Relaxed structures: TiNi3Si4

One point defect at a time was put into TiNi3Si4: Si vacancy (site 3 of 4); Si vacancy (site 4 of 4); Ti vacancy. The perfect cell has 32 atoms. Its lattice was held, and the atoms relaxed.

A neutral Si vacancy (site 3 of 4) in TiNi3Si4 (Pm), 32-atom cell, relaxed in r2SCAN:
31
Lattice="-5.582 5.8776 0.0533 -5.582 -5.8776 0.0533 5.5233 0 6.2041" pbc="T T T"
Si -7.45 0.019 0.396
Si -7.45 2.92 0.396
Si -7.407 -2.95 0.61
Si -1.825 0.012 0.557
Ni -5.799 1.469 1.119
Ni -5.726 -1.424 1.205
Ni -5.726 4.362 1.205
Ni -5.628 -4.408 1.397
Ni -2.892 -4.408 1.976
Ni -2.747 -1.613 2.024
Ni -2.747 4.552 2.024
Ni -2.54 1.469 2.157
Si -4.406 0.113 2.258
Si -4.406 2.826 2.258
Si -4.62 -2.841 2.744
Si 0.962 -0.098 2.69
Si -0.856 -1.756 3.387
Si -6.438 -1.183 3.44
Si -6.468 1.469 3.403
Si -0.798 1.469 3.681
Ti -2.918 -0.115 4.273
Ti -2.918 3.054 4.273
Ti 2.799 0.077 4.402
Ti -2.783 -3.016 4.455
Ni -0.127 -0.285 4.952
Ni -0.127 3.224 4.952
Ni -0.104 -3.032 5.228
Ni -5.686 0.093 5.282
Si -3.944 1.469 6.049
Si 1.65 -1.423 6.101
Si -3.932 -1.516 6.154

A neutral Si vacancy (site 3 of 4) in TiNi3Si4 (Pm), 32-atom cell, relaxed in PBEsol:
31
Lattice="-5.614 5.7772 0.0378 -5.614 -5.7772 0.0378 5.5723 0 6.2007" pbc="T T T"
Si -7.458 0.033 0.383
Si -7.458 2.855 0.383
Si -7.445 -2.914 0.55
Si -1.831 0.025 0.512
Ni -5.732 1.444 1.038
Ni -5.762 -1.422 1.184
Ni -5.762 4.31 1.184
Ni -5.674 -4.333 1.342
Ni -2.896 -4.333 1.98
Ni -2.755 -1.562 2.015
Ni -2.755 4.45 2.015
Ni -2.604 1.444 2.124
Si -4.469 0.078 2.322
Si -4.469 2.81 2.322
Si -4.622 -2.813 2.713
Si 0.992 -0.075 2.675
Si -0.891 -1.667 3.393
Si -6.505 -1.222 3.43
Si -6.51 1.444 3.352
Si -0.846 1.444 3.63
Ti -2.91 -0.105 4.264
Ti -2.91 2.994 4.264
Ti -2.802 -2.982 4.426
Ti 2.812 0.093 4.388
Ni -0.077 -0.233 4.961
Ni -0.077 3.122 4.961
Ni -0.071 -2.974 5.177
Ni -5.686 0.085 5.215
Si -3.949 1.444 6.041
Si -3.94 -1.483 6.135
Si 1.674 -1.406 6.097

A neutral Si vacancy (site 4 of 4) in TiNi3Si4 (Pm), 32-atom cell, relaxed in r2SCAN:
31
Lattice="-5.582 5.8776 0.0533 -5.582 -5.8776 0.0533 5.5233 0 6.2041" pbc="T T T"
Si -1.885 0 0.418
Si -7.456 -2.806 0.529
Si -7.456 2.806 0.529
Ni -5.809 -4.407 1.199
Ni -5.809 4.407 1.199
Ni -5.63 -1.422 1.282
Ni -5.63 1.422 1.282
Ni -2.767 -4.521 1.981
Ni -2.778 -1.413 2.028
Ni -2.778 1.413 2.028
Ni -2.767 4.521 1.981
Si -4.478 -2.999 2.425
Si -4.478 2.999 2.425
Si 0.967 0 2.515
Si -4.497 0 2.851
Si -0.878 -1.536 3.399
Si -0.878 1.536 3.399
Si -6.45 -1.574 3.459
Si -6.45 1.574 3.459
Ti 2.819 0 4.242
Ti -2.872 -2.894 4.349
Ti -2.872 2.894 4.349
Ti -2.538 0 4.724
Ni 0.15 0 4.812
Ni -5.688 0 5.069
Ni -0.168 -2.849 5.19
Ni -0.168 2.849 5.19
Si 1.658 -1.477 6.016
Si 1.658 1.477 6.016
Si -4.041 -1.485 6.124
Si -4.041 1.485 6.124

A neutral Si vacancy (site 4 of 4) in TiNi3Si4 (Pm), 32-atom cell, relaxed in PBEsol:
31
Lattice="-5.614 5.7772 0.0378 -5.614 -5.7772 0.0378 5.5723 0 6.2007" pbc="T T T"
Si -1.884 0 0.392
Si -7.485 -2.757 0.481
Si -7.485 2.757 0.481
Ni -5.844 -4.325 1.177
Ni -5.694 -1.366 1.239
Ni -5.694 1.366 1.239
Ni -5.844 4.325 1.177
Ni -2.775 -4.44 1.964
Ni -2.767 -1.398 2.027
Ni -2.767 1.398 2.027
Ni -2.775 4.44 1.964
Si -4.507 -2.921 2.41
Si -4.507 2.921 2.41
Si 0.992 0 2.503
Si -4.481 0 2.842
Si -6.501 -1.517 3.427
Si -0.877 -1.503 3.392
Si -6.501 1.517 3.427
Si -0.877 1.503 3.392
Ti 2.822 0 4.234
Ti -2.878 -2.847 4.318
Ti -2.878 2.847 4.318
Ti -2.514 0 4.732
Ni 0.173 0 4.833
Ni -5.704 0 5.062
Ni -0.138 -2.818 5.16
Ni -0.138 2.818 5.16
Si 1.679 -1.457 6.021
Si 1.679 1.457 6.021
Si -4.052 -1.453 6.098
Si -4.052 1.453 6.098

A neutral Ti vacancy in TiNi3Si4 (Pm), 32-atom cell, relaxed in r2SCAN:
31
Lattice="-5.582 5.8776 0.0533 -5.582 -5.8776 0.0533 5.5233 0 6.2041" pbc="T T T"
Si -1.833 0 0.296
Si -7.376 -2.985 0.516
Si -7.462 0 0.527
Si -7.376 2.985 0.516
Ni -5.702 -1.409 1.237
Ni -5.702 1.409 1.237
Ni -5.641 -4.482 1.253
Ni -5.641 4.482 1.253
Ni -2.793 -4.372 2.002
Ni -2.776 -1.402 1.988
Ni -2.776 1.402 1.988
Ni -2.793 4.372 2.002
Si -4.577 -2.902 2.591
Si -4.577 2.902 2.591
Si -4.601 0 2.676
Si 1.212 0 2.809
Si -0.887 -1.446 3.41
Si -0.887 1.446 3.41
Si -6.524 -1.438 3.482
Si -6.524 1.438 3.482
Ti -2.817 -3.016 4.367
Ti -2.795 0 4.361
Ti -2.817 3.016 4.367
Ni -0.093 -2.938 5.056
Ni -5.649 0 5.097
Ni -0.099 0 5.096
Ni -0.093 2.938 5.056
Si 1.624 -1.383 5.993
Si 1.624 1.383 5.993
Si -3.92 -1.48 6.063
Si -3.92 1.48 6.063

A neutral Ti vacancy in TiNi3Si4 (Pm), 32-atom cell, relaxed in PBEsol:
31
Lattice="-5.614 5.7772 0.0378 -5.614 -5.7772 0.0378 5.5723 0 6.2007" pbc="T T T"
Si -1.841 0 0.263
Si -7.409 -2.927 0.477
Si -7.489 0 0.484
Si -7.409 2.927 0.477
Ni -5.684 -4.413 1.229
Ni -5.736 -1.399 1.206
Ni -5.736 1.399 1.206
Ni -5.684 4.413 1.229
Ni -2.797 -4.303 2.003
Ni -2.788 -1.385 1.967
Ni -2.788 1.385 1.967
Ni -2.797 4.303 2.003
Si -4.591 -2.862 2.579
Si -4.603 0 2.641
Si -4.591 2.862 2.579
Si 1.25 0 2.875
Si -0.904 -1.414 3.392
Si -0.904 1.414 3.392
Si -6.567 -1.407 3.461
Si -6.567 1.407 3.461
Ti -2.818 -2.934 4.333
Ti -2.809 0 4.332
Ti -2.818 2.934 4.333
Ni -0.067 -2.889 5.049
Ni -0.067 2.889 5.049
Ni -5.654 0 5.085
Ni -0.076 0 5.092
Si -3.936 -1.447 6.049
Si 1.646 -1.38 5.972
Si -3.936 1.447 6.049
Si 1.646 1.38 5.972
